Relaxed structures: Ca2Mg3La

In Ca2Mg3La, every Mg atom was replaced by Zn or Ag. Each began in the structure of Ca2Mg3La, and the atoms and the lattice relaxed within its symmetry.

Ca2Mg3La (P4/mmm), relaxed in LDA (CP2K):
{"group": "P4/mmm", "cell": {"a": 3.845, "c": 12.116}, "sites": [["Ca", "2g", 0, 0, 0.3354], ["La", "1a", 0, 0, 0], ["Mg", "1d", 0.5, 0.5, 0.5], ["Mg", "2h", 0.5, 0.5, 0.1714]]}

Ca2Zn3La (P4/mmm), relaxed in PBEsol (our DFT code):
{"group": "P4/mmm", "cell": {"a": 3.6, "c": 11.139}, "sites": [["Ca", "2g", 0, 0, 0.3377], ["La", "1a", 0, 0, 0], ["Zn", "1d", 0.5, 0.5, 0.5], ["Zn", "2h", 0.5, 0.5, 0.1738]]}

Ca2Zn3La (P4/mmm), relaxed in LDA (CP2K):
{"group": "P4/mmm", "cell": {"a": 3.579, "c": 10.939}, "sites": [["Ca", "2g", 0, 0, 0.3384], ["La", "1a", 0, 0, 0], ["Zn", "1d", 0.5, 0.5, 0.5], ["Zn", "2h", 0.5, 0.5, 0.176]]}

Ca2Ag3La (P4/mmm), relaxed in PBEsol (our DFT code):
{"group": "P4/mmm", "cell": {"a": 3.631, "c": 11.304}, "sites": [["Ag", "1d", 0.5, 0.5, 0.5], ["Ag", "2h", 0.5, 0.5, 0.1738], ["Ca", "2g", 0, 0, 0.3378], ["La", "1a", 0, 0, 0]]}

Ca2Ag3La (P4/mmm), relaxed in LDA (CP2K):
{"group": "P4/mmm", "cell": {"a": 3.585, "c": 11.162}, "sites": [["Ag", "1d", 0.5, 0.5, 0.5], ["Ag", "2h", 0.5, 0.5, 0.1778], ["Ca", "2g", 0, 0, 0.3387], ["La", "1a", 0, 0, 0]]}

Ca2Ag3La (P4/mmm), held on the lattice of Ca2Mg3La, relaxed in r2SCAN (our DFT code):
{"group": "P4/mmm", "cell": {"a": 3.88, "c": 12.55}, "sites": [["Ag", "1d", 0.5, 0.5, 0.5], ["Ag", "2h", 0.5, 0.5, 0.1573], ["Ca", "2g", 0, 0, 0.3321], ["La", "1a", 0, 0, 0]]}

Ca2Ag3La (P4/mmm), held on the lattice of Ca2Mg3La, relaxed in PBEsol (our DFT code):
{"group": "P4/mmm", "cell": {"a": 3.849, "c": 12.214}, "sites": [["Ag", "1d", 0.5, 0.5, 0.5], ["Ag", "2h", 0.5, 0.5, 0.1561], ["Ca", "2g", 0, 0, 0.3325], ["La", "1a", 0, 0, 0]]}

Ca2Ag3La (P4/mmm), held on the lattice of Ca2Mg3La, relaxed in LDA (CP2K):
{"group": "P4/mmm", "cell": {"a": 3.847, "c": 12.119}, "sites": [["Ag", "1d", 0.5, 0.5, 0.5], ["Ag", "2h", 0.5, 0.5, 0.1553], ["Ca", "2g", 0, 0, 0.3325], ["La", "1a", 0, 0, 0]]}
